Relaxed structures: CaYCu2Ge2

In CaYCu2Ge2, every Cu atom was replaced by Co, Zn, Ag or Au. Each began in the structure of CaYCu2Ge2, and the atoms and the lattice relaxed within its symmetry.

CaYCu2Ge2 (P-3m1), relaxed in PBEsol (our DFT code):
{"group": "P-3m1", "cell": {"a": 4.202, "c": 7.449}, "sites": [["Ca", "1a", 0, 0, 0], ["Cu", "2d", "1/3", "2/3", 0.264], ["Ge", "2d", "1/3", "2/3", 0.7336], ["Y", "1b", 0, 0, 0.5]]}

CaYCu2Ge2 (P-3m1), relaxed in SG4 (VASP):
{"group": "P-3m1", "cell": {"a": 4.223, "c": 7.381}, "sites": [["Ca", "1a", 0, 0, 0], ["Cu", "2d", "1/3", "2/3", 0.2653], ["Ge", "2d", "1/3", "2/3", 0.7317], ["Y", "1b", 0, 0, 0.5]]}

CaYCu2Ge2 (P-3m1), relaxed in r2SCAN (our DFT code) (doubtful: it relaxed to a cell whose proportions differ from the given one's by over 8%):
{"group": "P-3m1", "cell": {"a": 4.131, "c": 8.104}, "sites": [["Ca", "1a", 0, 0, 0], ["Cu", "2d", "1/3", "2/3", 0.2592], ["Ge", "2d", "1/3", "2/3", 0.7395], ["Y", "1b", 0, 0, 0.5]]}

CaYCu2Ge2 (P-3m1), relaxed in HSEsol (our DFT code):
{"group": "P-3m1", "cell": {"a": 4.237, "c": 7.396}, "sites": [["Ca", "1a", 0, 0, 0], ["Cu", "2d", "1/3", "2/3", 0.2658], ["Ge", "2d", "1/3", "2/3", 0.7298], ["Y", "1b", 0, 0, 0.5]]}

CaYCu2Ge2 (P-3m1), relaxed in HSE06 (our DFT code):
{"group": "P-3m1", "cell": {"a": 4.28, "c": 7.494}, "sites": [["Ca", "1a", 0, 0, 0], ["Cu", "2d", "1/3", "2/3", 0.2654], ["Ge", "2d", "1/3", "2/3", 0.7296], ["Y", "1b", 0, 0, 0.5]]}

CaYCo2Ge2 (P-3m1), relaxed in r2SCAN (our DFT code) (doubtful: it relaxed to a cell whose proportions differ from the given one's by over 8%):
{"group": "P-3m1", "cell": {"a": 4.005, "c": 8.223}, "sites": [["Ca", "1a", 0, 0, 0], ["Co", "2d", "1/3", "2/3", 0.2687], ["Ge", "2d", "1/3", "2/3", 0.7425], ["Y", "1b", 0, 0, 0.5]]}

CaYCo2Ge2 (P-3m1), relaxed in HSEsol (our DFT code):
{"group": "P-3m1", "cell": {"a": 4.058, "c": 7.6}, "sites": [["Ca", "1a", 0, 0, 0], ["Co", "2d", "1/3", "2/3", 0.2846], ["Ge", "2d", "1/3", "2/3", 0.7331], ["Y", "1b", 0, 0, 0.5]]}

CaYCo2Ge2 (P-3m1), relaxed in HSE06 (our DFT code):
{"group": "P-3m1", "cell": {"a": 4.094, "c": 7.697}, "sites": [["Ca", "1a", 0, 0, 0], ["Co", "2d", "1/3", "2/3", 0.2848], ["Ge", "2d", "1/3", "2/3", 0.7325], ["Y", "1b", 0, 0, 0.5]]}

CaYZn2Ge2 (P-3m1), relaxed in r2SCAN (our DFT code):
{"group": "P-3m1", "cell": {"a": 4.186, "c": 8.305}, "sites": [["Ca", "1a", 0, 0, 0], ["Ge", "2d", "1/3", "2/3", 0.745], ["Y", "1b", 0, 0, 0.5], ["Zn", "2d", "1/3", "2/3", 0.2712]]}

CaYZn2Ge2 (P-3m1), relaxed in HSEsol (our DFT code):
{"group": "P-3m1", "cell": {"a": 4.203, "c": 8.05}, "sites": [["Ca", "1a", 0, 0, 0], ["Ge", "2d", "1/3", "2/3", 0.7423], ["Y", "1b", 0, 0, 0.5], ["Zn", "2d", "1/3", "2/3", 0.2733]]}

CaYZn2Ge2 (P-3m1), relaxed in HSE06 (our DFT code):
{"group": "P-3m1", "cell": {"a": 4.245, "c": 8.16}, "sites": [["Ca", "1a", 0, 0, 0], ["Ge", "2d", "1/3", "2/3", 0.7425], ["Y", "1b", 0, 0, 0.5], ["Zn", "2d", "1/3", "2/3", 0.2736]]}

CaYAg2Ge2 (P-3m1), unstable to distortion according to a learned potential, relaxed in r2SCAN (our DFT code):
{"group": "P-3m1", "cell": {"a": 4.479, "c": 7.508}, "sites": [["Ag", "2d", "1/3", "2/3", 0.2546], ["Ca", "1a", 0, 0, 0], ["Ge", "2d", "1/3", "2/3", 0.7263], ["Y", "1b", 0, 0, 0.5]]}

CaYAg2Ge2 (P-3m1), unstable to distortion according to a learned potential, relaxed in HSEsol (our DFT code):
{"group": "P-3m1", "cell": {"a": 4.455, "c": 7.417}, "sites": [["Ag", "2d", "1/3", "2/3", 0.2561], ["Ca", "1a", 0, 0, 0], ["Ge", "2d", "1/3", "2/3", 0.7228], ["Y", "1b", 0, 0, 0.5]]}

CaYAg2Ge2 (P-3m1), unstable to distortion according to a learned potential, relaxed in HSE06 (our DFT code):
{"group": "P-3m1", "cell": {"a": 4.502, "c": 7.521}, "sites": [["Ag", "2d", "1/3", "2/3", 0.2557], ["Ca", "1a", 0, 0, 0], ["Ge", "2d", "1/3", "2/3", 0.7221], ["Y", "1b", 0, 0, 0.5]]}

CaYAu2Ge2 (P-3m1), unstable to distortion according to a learned potential, relaxed in SG4 (VASP):
{"group": "P-3m1", "cell": {"a": 4.423, "c": 7.377}, "sites": [["Au", "2d", "1/3", "2/3", 0.2582], ["Ca", "1a", 0, 0, 0], ["Ge", "2d", "1/3", "2/3", 0.7294], ["Y", "1b", 0, 0, 0.5]]}

CaYAu2Ge2 (P-3m1), unstable to distortion according to a learned potential, relaxed in r2SCAN (our DFT code):
{"group": "P-3m1", "cell": {"a": 4.386, "c": 7.859}, "sites": [["Au", "2d", "1/3", "2/3", 0.2542], ["Ca", "1a", 0, 0, 0], ["Ge", "2d", "1/3", "2/3", 0.7339], ["Y", "1b", 0, 0, 0.5]]}

CaYAu2Ge2 (P-3m1), unstable to distortion according to a learned potential, relaxed in HSEsol (our DFT code):
{"group": "P-3m1", "cell": {"a": 4.401, "c": 7.509}, "sites": [["Au", "2d", "1/3", "2/3", 0.2568], ["Ca", "1a", 0, 0, 0], ["Ge", "2d", "1/3", "2/3", 0.7273], ["Y", "1b", 0, 0, 0.5]]}

CaYAu2Ge2 (P-3m1), unstable to distortion according to a learned potential, relaxed in HSE06 (our DFT code):
{"group": "P-3m1", "cell": {"a": 4.438, "c": 7.629}, "sites": [["Au", "2d", "1/3", "2/3", 0.2569], ["Ca", "1a", 0, 0, 0], ["Ge", "2d", "1/3", "2/3", 0.7268], ["Y", "1b", 0, 0, 0.5]]}

CaYZn2Ge2 (P-3m1), held on the lattice of CaYCu2Ge2, relaxed in PBEsol (our DFT code):
{"group": "P-3m1", "cell": {"a": 4.202, "c": 7.449}, "sites": [["Ca", "1a", 0, 0, 0], ["Ge", "2d", "1/3", "2/3", 0.75], ["Y", "1b", 0, 0, 0.5], ["Zn", "2d", "1/3", "2/3", 0.2703]]}

CaYZn2Ge2 (P-3m1), held on the lattice of CaYCu2Ge2, relaxed in r2SCAN (our DFT code) (doubtful: it relaxed to a cell whose proportions differ from the given one's by over 8%):
{"group": "P-3m1", "cell": {"a": 4.131, "c": 8.102}, "sites": [["Ca", "1a", 0, 0, 0], ["Ge", "2d", "1/3", "2/3", 0.7469], ["Y", "1b", 0, 0, 0.5], ["Zn", "2d", "1/3", "2/3", 0.269]]}

CaYZn2Ge2 (P-3m1), held on the lattice of CaYCu2Ge2, relaxed in HSEsol (our DFT code):
{"group": "P-3m1", "cell": {"a": 4.238, "c": 7.395}, "sites": [["Ca", "1a", 0, 0, 0], ["Ge", "2d", "1/3", "2/3", 0.748], ["Y", "1b", 0, 0, 0.5], ["Zn", "2d", "1/3", "2/3", 0.2696]]}

CaYZn2Ge2 (P-3m1), held on the lattice of CaYCu2Ge2, relaxed in HSE06 (our DFT code):
{"group": "P-3m1", "cell": {"a": 4.28, "c": 7.497}, "sites": [["Ca", "1a", 0, 0, 0], ["Ge", "2d", "1/3", "2/3", 0.7479], ["Y", "1b", 0, 0, 0.5], ["Zn", "2d", "1/3", "2/3", 0.2705]]}
